Relaxed structures: Cd3Hg3Se5Te

Biaxial strain was applied to Cd3Hg3Se5Te in the (10-10) plane. Positive strain is tensile. Indices refer to the conventional cell of the ordered crystal (P3m1). The atoms and the rest of the lattice relaxed, so that the only stress is the imposed one.

Cd3Hg3Se5Te (P3m1), relaxed in r2SCAN (our DFT code):
{"group": "P3m1", "cell": {"a": 4.404, "c": 21.557}, "sites": [["Cd", "1a", 0, 0, 0.3317], ["Cd", "1a", 0, 0, 0.8431], ["Cd", "1b", "1/3", "2/3", 0.0056], ["Hg", "1b", "1/3", "2/3", 0.4944], ["Hg", "1c", "2/3", "1/3", 0.1682], ["Hg", "1c", "2/3", "1/3", 0.6577], ["Se", "1a", 0, 0, 0.2082], ["Se", "1b", "1/3", "2/3", 0.3699], ["Se", "1b", "1/3", "2/3", 0.8817], ["Se", "1c", "2/3", "1/3", 0.0435], ["Se", "1c", "2/3", "1/3", 0.5349], ["Te", "1a", 0, 0, 0.711]]}

Cd3Hg3Se5Te (P3m1), relaxed in N12 (VASP):
{"group": "P3m1", "cell": {"a": 4.394, "c": 21.521}, "sites": [["Cd", "1a", 0, 0, 0.3315], ["Cd", "1a", 0, 0, 0.8427], ["Cd", "1b", "1/3", "2/3", 0.0052], ["Hg", "1b", "1/3", "2/3", 0.4944], ["Hg", "1c", "2/3", "1/3", 0.1679], ["Hg", "1c", "2/3", "1/3", 0.6586], ["Se", "1a", 0, 0, 0.2083], ["Se", "1b", "1/3", "2/3", 0.3699], ["Se", "1b", "1/3", "2/3", 0.8815], ["Se", "1c", "2/3", "1/3", 0.0433], ["Se", "1c", "2/3", "1/3", 0.5355], ["Te", "1a", 0, 0, 0.7112]]}

Cd3Hg3Se5Te (P3m1), relaxed in r2SCAN+D4+SOC (our DFT code):
{"group": "P3m1", "cell": {"a": 4.378, "c": 21.426}, "sites": [["Cd", "1a", 0, 0, 0.3319], ["Cd", "1a", 0, 0, 0.8428], ["Cd", "1b", "1/3", "2/3", 0.0059], ["Hg", "1b", "1/3", "2/3", 0.4946], ["Hg", "1c", "2/3", "1/3", 0.1685], ["Hg", "1c", "2/3", "1/3", 0.6574], ["Se", "1a", 0, 0, 0.2081], ["Se", "1b", "1/3", "2/3", 0.3702], ["Se", "1b", "1/3", "2/3", 0.8816], ["Se", "1c", "2/3", "1/3", 0.0439], ["Se", "1c", "2/3", "1/3", 0.5346], ["Te", "1a", 0, 0, 0.7105]]}

Cd3Hg3Se5Te (P3m1), relaxed in HISS (our DFT code):
{"group": "P3m1", "cell": {"a": 4.38, "c": 21.365}, "sites": [["Cd", "1a", 0, 0, 0.3325], ["Cd", "1a", 0, 0, 0.8411], ["Cd", "1b", "1/3", "2/3", 0.0049], ["Hg", "1b", "1/3", "2/3", 0.4956], ["Hg", "1c", "2/3", "1/3", 0.168], ["Hg", "1c", "2/3", "1/3", 0.6594], ["Se", "1a", 0, 0, 0.2081], ["Se", "1b", "1/3", "2/3", 0.3706], ["Se", "1b", "1/3", "2/3", 0.8812], ["Se", "1c", "2/3", "1/3", 0.0439], ["Se", "1c", "2/3", "1/3", 0.535], ["Te", "1a", 0, 0, 0.7098]]}

Cd3Hg3Se5Te (P3m1), relaxed in LDA (CP2K):
{"group": "P3m1", "cell": {"a": 4.334, "c": 21.225}, "sites": [["Cd", "1a", 0, 0, 0.3315], ["Cd", "1a", 0, 0, 0.843], ["Cd", "1b", "1/3", "2/3", 0.0057], ["Hg", "1b", "1/3", "2/3", 0.4944], ["Hg", "1c", "2/3", "1/3", 0.1684], ["Hg", "1c", "2/3", "1/3", 0.6573], ["Se", "1a", 0, 0, 0.2081], ["Se", "1b", "1/3", "2/3", 0.3701], ["Se", "1b", "1/3", "2/3", 0.8818], ["Se", "1c", "2/3", "1/3", 0.044], ["Se", "1c", "2/3", "1/3", 0.5346], ["Te", "1a", 0, 0, 0.7112]]}

Cd3Hg3Se5Te (P3m1), -0.5% biaxial strain in the (10-10) plane, relaxed in r2SCAN (our DFT code):
{"group": "Cm", "cell": {"a": 7.674, "b": 4.382, "c": 21.449, "beta": 90.33}, "sites": [["Cd", "2a", 0.0004, 0, 0.0059], ["Cd", "2a", 0.1668, 0.5, 0.3319], ["Cd", "2a", 0.1668, 0.5, 0.8433], ["Hg", "2a", 0.0001, 0, 0.4946], ["Hg", "2a", 0.334, 0, 0.1685], ["Hg", "2a", 0.3355, 0, 0.6579], ["Se", "2a", 0.1661, 0.5, 0.208], ["Se", "2a", 0.3322, 0, 0.5346], ["Se", "2a", 0.3327, 0, 0.0433], ["Se", "2a", 0.4991, 0.5, 0.3696], ["Se", "2a", 0.4993, 0.5, 0.8815], ["Te", "2a", 0.167, 0.5, 0.7109]]}

Cd3Hg3Se5Te (P3m1), -0.5% biaxial strain in the (10-10) plane, relaxed in PBEsol (our DFT code):
{"group": "Cm", "cell": {"a": 7.607, "b": 4.344, "c": 21.271, "beta": 90.32}, "sites": [["Cd", "2a", 0.0004, 0, 0.0056], ["Cd", "2a", 0.1668, 0.5, 0.8431], ["Cd", "2a", 0.1668, 0.5, 0.3318], ["Hg", "2a", 0.0002, 0, 0.4947], ["Hg", "2a", 0.334, 0, 0.1684], ["Hg", "2a", 0.3352, 0, 0.6581], ["Se", "2a", 0.1662, 0.5, 0.208], ["Se", "2a", 0.3323, 0, 0.5348], ["Se", "2a", 0.3328, 0, 0.0433], ["Se", "2a", 0.4992, 0.5, 0.3698], ["Se", "2a", 0.4993, 0.5, 0.8813], ["Te", "2a", 0.1667, 0.5, 0.711]]}

Cd3Hg3Se5Te (P3m1), -0.5% biaxial strain in the (10-10) plane, relaxed in N12 (VASP):
{"group": "Cm", "cell": {"a": 7.653, "b": 4.371, "c": 21.414, "beta": 90.3}, "sites": [["Cd", "2a", 0.0003, 0, 0.0054], ["Cd", "2a", 0.1668, 0.5, 0.8429], ["Cd", "2a", 0.1669, 0.5, 0.3317], ["Hg", "2a", 0.0003, 0, 0.4945], ["Hg", "2a", 0.3339, 0, 0.1681], ["Hg", "2a", 0.335, 0, 0.6587], ["Se", "2a", 0.1662, 0.5, 0.2081], ["Se", "2a", 0.3325, 0, 0.5353], ["Se", "2a", 0.3328, 0, 0.0431], ["Se", "2a", 0.4994, 0.5, 0.8813], ["Se", "2a", 0.4994, 0.5, 0.3697], ["Te", "2a", 0.1666, 0.5, 0.7111]]}

Cd3Hg3Se5Te (P3m1), -0.5% biaxial strain in the (10-10) plane, relaxed in HISS (our DFT code):
{"group": "Cm", "cell": {"a": 7.619, "b": 4.359, "c": 21.259, "beta": 90.27}, "sites": [["Cd", "2a", 0.0003, 0, 0.0051], ["Cd", "2a", 0.167, 0.5, 0.8414], ["Cd", "2a", 0.1671, 0.5, 0.3327], ["Hg", "2a", 0.3337, 0, 0.1682], ["Hg", "2a", 0.3342, 0, 0.6595], ["Hg", "2a", 0.4998, 0.5, 0.4957], ["Se", "2a", 0.1662, 0.5, 0.2079], ["Se", "2a", 0.3327, 0, 0.5348], ["Se", "2a", 0.3329, 0, 0.0437], ["Se", "2a", 0.4995, 0.5, 0.8811], ["Se", "2a", 0.4997, 0.5, 0.3703], ["Te", "2a", 0.1669, 0.5, 0.7097]]}

Cd3Hg3Se5Te (P3m1), -0.5% biaxial strain in the (10-10) plane, relaxed in LDA (CP2K):
{"group": "Cm", "cell": {"a": 7.554, "b": 4.312, "c": 21.12, "beta": 90.32}, "sites": [["Cd", "2a", 0.0004, 0, 0.0059], ["Cd", "2a", 0.1668, 0.5, 0.8433], ["Cd", "2a", 0.1668, 0.5, 0.3317], ["Hg", "2a", 0.0002, 0, 0.4946], ["Hg", "2a", 0.334, 0, 0.1686], ["Hg", "2a", 0.3354, 0, 0.6575], ["Se", "2a", 0.1661, 0.5, 0.2079], ["Se", "2a", 0.3323, 0, 0.5344], ["Se", "2a", 0.3328, 0, 0.0437], ["Se", "2a", 0.4991, 0.5, 0.3698], ["Se", "2a", 0.4993, 0.5, 0.8816], ["Te", "2a", 0.1669, 0.5, 0.7111]]}

Cd3Hg3Se5Te (P3m1), -1% biaxial strain in the (10-10) plane, relaxed in r2SCAN (our DFT code):
{"group": "Cm", "cell": {"a": 7.717, "b": 4.36, "c": 21.342, "beta": 90.64}, "sites": [["Cd", "2a", 0.0008, 0, 0.0061], ["Cd", "2a", 0.167, 0.5, 0.3321], ["Cd", "2a", 0.1671, 0.5, 0.8436], ["Hg", "2a", 0.0003, 0, 0.4948], ["Hg", "2a", 0.3348, 0, 0.1687], ["Hg", "2a", 0.3367, 0, 0.6581], ["Se", "2a", 0.1657, 0.5, 0.2078], ["Se", "2a", 0.3313, 0, 0.5343], ["Se", "2a", 0.3322, 0, 0.0431], ["Se", "2a", 0.4984, 0.5, 0.3694], ["Se", "2a", 0.4988, 0.5, 0.8813], ["Te", "2a", 0.1669, 0.5, 0.7108]]}

Cd3Hg3Se5Te (P3m1), -1% biaxial strain in the (10-10) plane, relaxed in PBEsol (our DFT code):
{"group": "Cm", "cell": {"a": 7.65, "b": 4.322, "c": 21.165, "beta": 90.62}, "sites": [["Cd", "2a", 0.0009, 0, 0.0058], ["Cd", "2a", 0.1672, 0.5, 0.332], ["Cd", "2a", 0.1672, 0.5, 0.8434], ["Hg", "2a", 0.0005, 0, 0.4949], ["Hg", "2a", 0.3347, 0, 0.1686], ["Hg", "2a", 0.336, 0, 0.6583], ["Se", "2a", 0.1657, 0.5, 0.2077], ["Se", "2a", 0.3315, 0, 0.5346], ["Se", "2a", 0.3323, 0, 0.0431], ["Se", "2a", 0.4986, 0.5, 0.3695], ["Se", "2a", 0.4988, 0.5, 0.8811], ["Te", "2a", 0.1664, 0.5, 0.7109]]}

Cd3Hg3Se5Te (P3m1), -1% biaxial strain in the (10-10) plane, relaxed in N12 (VASP):
{"group": "Cm", "cell": {"a": 7.692, "b": 4.349, "c": 21.307, "beta": 90.58}, "sites": [["Cd", "2a", 0.0007, 0, 0.0056], ["Cd", "2a", 0.167, 0.5, 0.8431], ["Cd", "2a", 0.1671, 0.5, 0.3318], ["Hg", "2a", 0.0006, 0, 0.4947], ["Hg", "2a", 0.3344, 0, 0.1683], ["Hg", "2a", 0.336, 0, 0.6589], ["Se", "2a", 0.1657, 0.5, 0.208], ["Se", "2a", 0.3319, 0, 0.5351], ["Se", "2a", 0.3324, 0, 0.0429], ["Se", "2a", 0.4988, 0.5, 0.3695], ["Se", "2a", 0.4988, 0.5, 0.8811], ["Te", "2a", 0.1665, 0.5, 0.711]]}

Cd3Hg3Se5Te (P3m1), -1% biaxial strain in the (10-10) plane, relaxed in HISS (our DFT code):
{"group": "Cm", "cell": {"a": 7.654, "b": 4.337, "c": 21.153, "beta": 90.55}, "sites": [["Cd", "2a", 0.0008, 0, 0.0053], ["Cd", "2a", 0.1675, 0.5, 0.8416], ["Cd", "2a", 0.1676, 0.5, 0.3328], ["Hg", "2a", 0.334, 0, 0.1684], ["Hg", "2a", 0.335, 0, 0.6597], ["Hg", "2a", 0.4997, 0.5, 0.4959], ["Se", "2a", 0.1657, 0.5, 0.2078], ["Se", "2a", 0.332, 0, 0.5345], ["Se", "2a", 0.3325, 0, 0.0435], ["Se", "2a", 0.4991, 0.5, 0.8809], ["Se", "2a", 0.4993, 0.5, 0.3701], ["Te", "2a", 0.1669, 0.5, 0.7096]]}

Cd3Hg3Se5Te (P3m1), -1% biaxial strain in the (10-10) plane, relaxed in LDA (CP2K):
{"group": "Cm", "cell": {"a": 7.597, "b": 4.291, "c": 21.014, "beta": 90.63}, "sites": [["Cd", "2a", 0.0009, 0, 0.0061], ["Cd", "2a", 0.1671, 0.5, 0.3319], ["Cd", "2a", 0.1672, 0.5, 0.8435], ["Hg", "2a", 0.0004, 0, 0.4947], ["Hg", "2a", 0.3347, 0, 0.1689], ["Hg", "2a", 0.3364, 0, 0.6577], ["Se", "2a", 0.1656, 0.5, 0.2077], ["Se", "2a", 0.3314, 0, 0.5341], ["Se", "2a", 0.3323, 0, 0.0435], ["Se", "2a", 0.4985, 0.5, 0.3695], ["Se", "2a", 0.4987, 0.5, 0.8814], ["Te", "2a", 0.1668, 0.5, 0.711]]}

Cd3Hg3Se5Te (P3m1), -1.5% biaxial strain in the (10-10) plane, relaxed in r2SCAN (our DFT code):
{"group": "Cm", "cell": {"a": 7.759, "b": 4.338, "c": 21.234, "beta": 90.94}, "sites": [["Cd", "2a", 0.0011, 0, 0.0063], ["Cd", "2a", 0.1671, 0.5, 0.3322], ["Cd", "2a", 0.1675, 0.5, 0.8439], ["Hg", "2a", 0.0004, 0, 0.495], ["Hg", "2a", 0.3355, 0, 0.169], ["Hg", "2a", 0.3381, 0, 0.6583], ["Se", "2a", 0.1652, 0.5, 0.2075], ["Se", "2a", 0.3304, 0, 0.5341], ["Se", "2a", 0.3316, 0, 0.0429], ["Se", "2a", 0.4976, 0.5, 0.3691], ["Se", "2a", 0.4982, 0.5, 0.8811], ["Te", "2a", 0.1672, 0.5, 0.7106]]}

Cd3Hg3Se5Te (P3m1), -1.5% biaxial strain in the (10-10) plane, relaxed in PBEsol (our DFT code):
{"group": "Cm", "cell": {"a": 7.692, "b": 4.3, "c": 21.058, "beta": 90.91}, "sites": [["Cd", "2a", 0.0013, 0, 0.006], ["Cd", "2a", 0.1674, 0.5, 0.3322], ["Cd", "2a", 0.1676, 0.5, 0.8437], ["Hg", "2a", 0.0006, 0, 0.495], ["Hg", "2a", 0.3354, 0, 0.1688], ["Hg", "2a", 0.3374, 0, 0.6585], ["Se", "2a", 0.1653, 0.5, 0.2075], ["Se", "2a", 0.3305, 0, 0.5343], ["Se", "2a", 0.3317, 0, 0.0429], ["Se", "2a", 0.4978, 0.5, 0.3692], ["Se", "2a", 0.4982, 0.5, 0.881], ["Te", "2a", 0.1667, 0.5, 0.7108]]}

Cd3Hg3Se5Te (P3m1), -1.5% biaxial strain in the (10-10) plane, relaxed in N12 (VASP):
{"group": "Cm", "cell": {"a": 7.731, "b": 4.327, "c": 21.199, "beta": 90.87}, "sites": [["Cd", "2a", 0.001, 0, 0.0058], ["Cd", "2a", 0.1672, 0.5, 0.8433], ["Cd", "2a", 0.1673, 0.5, 0.332], ["Hg", "2a", 0.0009, 0, 0.4949], ["Hg", "2a", 0.335, 0, 0.1686], ["Hg", "2a", 0.3372, 0, 0.6591], ["Se", "2a", 0.1653, 0.5, 0.2078], ["Se", "2a", 0.3312, 0, 0.5349], ["Se", "2a", 0.3318, 0, 0.0427], ["Se", "2a", 0.4981, 0.5, 0.3692], ["Se", "2a", 0.4983, 0.5, 0.8809], ["Te", "2a", 0.1666, 0.5, 0.7109]]}

Cd3Hg3Se5Te (P3m1), -1.5% biaxial strain in the (10-10) plane, relaxed in r2SCAN+D4+SOC (our DFT code):
{"group": "Cm", "cell": {"a": 7.715, "b": 4.313, "c": 21.105, "beta": 90.96}, "sites": [["Cd", "2a", 0.0011, 0, 0.0066], ["Cd", "2a", 0.1672, 0.5, 0.3324], ["Cd", "2a", 0.1676, 0.5, 0.8436], ["Hg", "2a", 0.0006, 0, 0.4952], ["Hg", "2a", 0.3355, 0, 0.1693], ["Hg", "2a", 0.3377, 0, 0.658], ["Se", "2a", 0.1652, 0.5, 0.2074], ["Se", "2a", 0.3305, 0, 0.5338], ["Se", "2a", 0.3315, 0, 0.0432], ["Se", "2a", 0.4976, 0.5, 0.3694], ["Se", "2a", 0.4982, 0.5, 0.8811], ["Te", "2a", 0.1672, 0.5, 0.7101]]}

Cd3Hg3Se5Te (P3m1), -1.5% biaxial strain in the (10-10) plane, relaxed in HISS (our DFT code):
{"group": "Cm", "cell": {"a": 7.694, "b": 4.315, "c": 21.046, "beta": 90.84}, "sites": [["Cd", "2a", 0.0012, 0, 0.0055], ["Cd", "2a", 0.1677, 0.5, 0.8418], ["Cd", "2a", 0.1679, 0.5, 0.333], ["Hg", "2a", 0.3345, 0, 0.1686], ["Hg", "2a", 0.3364, 0, 0.6598], ["Hg", "2a", 0.4999, 0.5, 0.496], ["Se", "2a", 0.1652, 0.5, 0.2076], ["Se", "2a", 0.3311, 0, 0.5343], ["Se", "2a", 0.332, 0, 0.0433], ["Se", "2a", 0.4985, 0.5, 0.8808], ["Se", "2a", 0.4987, 0.5, 0.3698], ["Te", "2a", 0.167, 0.5, 0.7095]]}

Cd3Hg3Se5Te (P3m1), -1.5% biaxial strain in the (10-10) plane, relaxed in LDA (CP2K):
{"group": "Cm", "cell": {"a": 7.64, "b": 4.269, "c": 20.908, "beta": 90.93}, "sites": [["Cd", "2a", 0.0014, 0, 0.0063], ["Cd", "2a", 0.1673, 0.5, 0.3321], ["Cd", "2a", 0.1675, 0.5, 0.8438], ["Hg", "2a", 0.0006, 0, 0.4949], ["Hg", "2a", 0.3354, 0, 0.1691], ["Hg", "2a", 0.3376, 0, 0.6579], ["Se", "2a", 0.1652, 0.5, 0.2074], ["Se", "2a", 0.3305, 0, 0.5338], ["Se", "2a", 0.3317, 0, 0.0433], ["Se", "2a", 0.4978, 0.5, 0.3692], ["Se", "2a", 0.4981, 0.5, 0.8812], ["Te", "2a", 0.1669, 0.5, 0.7109]]}

Cd3Hg3Se5Te (P3m1), -1.5% biaxial strain in the (10-10) plane, other dimensions held, relaxed in r2SCAN (our DFT code):
{"group": "Cm", "cell": {"a": 7.628, "b": 4.338, "c": 21.233, "beta": 90.0}, "sites": [["Cd", "2a", 0.0006, 0, 0.9939], ["Cd", "2a", 0.1668, 0.5, 0.668], ["Cd", "2a", 0.1677, 0.5, 0.1564], ["Hg", "2a", 0.0013, 0, 0.5054], ["Hg", "2a", 0.3352, 0, 0.8314], ["Hg", "2a", 0.336, 0, 0.3422], ["Se", "2a", 0.1658, 0.5, 0.7922], ["Se", "2a", 0.3318, 0, 0.9568], ["Se", "2a", 0.3319, 0, 0.4657], ["Se", "2a", 0.4979, 0.5, 0.6306], ["Se", "2a", 0.499, 0.5, 0.1185], ["Te", "2a", 0.166, 0.5, 0.2889]]}

Cd3Hg3Se5Te (P3m1), -1.5% biaxial strain in the (10-10) plane, other dimensions held, relaxed in PBEsol (our DFT code):
{"group": "Cm", "cell": {"a": 7.562, "b": 4.3, "c": 21.057, "beta": 90.0}, "sites": [["Cd", "2a", 0.0009, 0, 0.9942], ["Cd", "2a", 0.1671, 0.5, 0.6681], ["Cd", "2a", 0.1678, 0.5, 0.1565], ["Hg", "2a", 0.0013, 0, 0.5053], ["Hg", "2a", 0.335, 0, 0.8315], ["Hg", "2a", 0.3354, 0, 0.342], ["Se", "2a", 0.1658, 0.5, 0.7922], ["Se", "2a", 0.3319, 0, 0.4655], ["Se", "2a", 0.332, 0, 0.9568], ["Se", "2a", 0.4982, 0.5, 0.6305], ["Se", "2a", 0.499, 0.5, 0.1187], ["Te", "2a", 0.1656, 0.5, 0.2887]]}

Cd3Hg3Se5Te (P3m1), -1.5% biaxial strain in the (10-10) plane, other dimensions held, relaxed in N12 (VASP):
{"group": "Cm", "cell": {"a": 7.609, "b": 4.327, "c": 21.199, "beta": 90.0}, "sites": [["Cd", "2a", 0.001, 0, 0.9945], ["Cd", "2a", 0.1674, 0.5, 0.6682], ["Cd", "2a", 0.1677, 0.5, 0.1569], ["Hg", "2a", 0.0009, 0, 0.5054], ["Hg", "2a", 0.3345, 0, 0.8317], ["Hg", "2a", 0.3354, 0, 0.3413], ["Se", "2a", 0.1655, 0.5, 0.792], ["Se", "2a", 0.3319, 0, 0.465], ["Se", "2a", 0.3323, 0, 0.9571], ["Se", "2a", 0.4987, 0.5, 0.6305], ["Se", "2a", 0.4992, 0.5, 0.1188], ["Te", "2a", 0.1656, 0.5, 0.2887]]}

Cd3Hg3Se5Te (P3m1), -1.5% biaxial strain in the (10-10) plane, other dimensions held, relaxed in HISS (our DFT code):
{"group": "Cm", "cell": {"a": 7.587, "b": 4.315, "c": 21.046, "beta": 90.0}, "sites": [["Cd", "2a", 0.0008, 0, 0.9947], ["Cd", "2a", 0.1675, 0.5, 0.6672], ["Cd", "2a", 0.1679, 0.5, 0.1583], ["Hg", "2a", 0.0007, 0, 0.5043], ["Hg", "2a", 0.3345, 0, 0.8316], ["Hg", "2a", 0.335, 0, 0.3406], ["Se", "2a", 0.1655, 0.5, 0.7922], ["Se", "2a", 0.3321, 0, 0.9565], ["Se", "2a", 0.3321, 0, 0.4656], ["Se", "2a", 0.4988, 0.5, 0.63], ["Se", "2a", 0.499, 0.5, 0.119], ["Te", "2a", 0.1662, 0.5, 0.2901]]}

Cd3Hg3Se5Te (P3m1), -1.5% biaxial strain in the (10-10) plane, other dimensions held, relaxed in LDA (CP2K):
{"group": "Cm", "cell": {"a": 7.507, "b": 4.269, "c": 20.907, "beta": 90.0}, "sites": [["Cd", "2a", 0.0008, 0, 0.9939], ["Cd", "2a", 0.167, 0.5, 0.6682], ["Cd", "2a", 0.1678, 0.5, 0.1564], ["Hg", "2a", 0.0012, 0, 0.5055], ["Hg", "2a", 0.335, 0, 0.8312], ["Hg", "2a", 0.3355, 0, 0.3426], ["Se", "2a", 0.1658, 0.5, 0.7923], ["Se", "2a", 0.3319, 0, 0.466], ["Se", "2a", 0.332, 0, 0.9564], ["Se", "2a", 0.4982, 0.5, 0.6305], ["Se", "2a", 0.4991, 0.5, 0.1184], ["Te", "2a", 0.1657, 0.5, 0.2886]]}
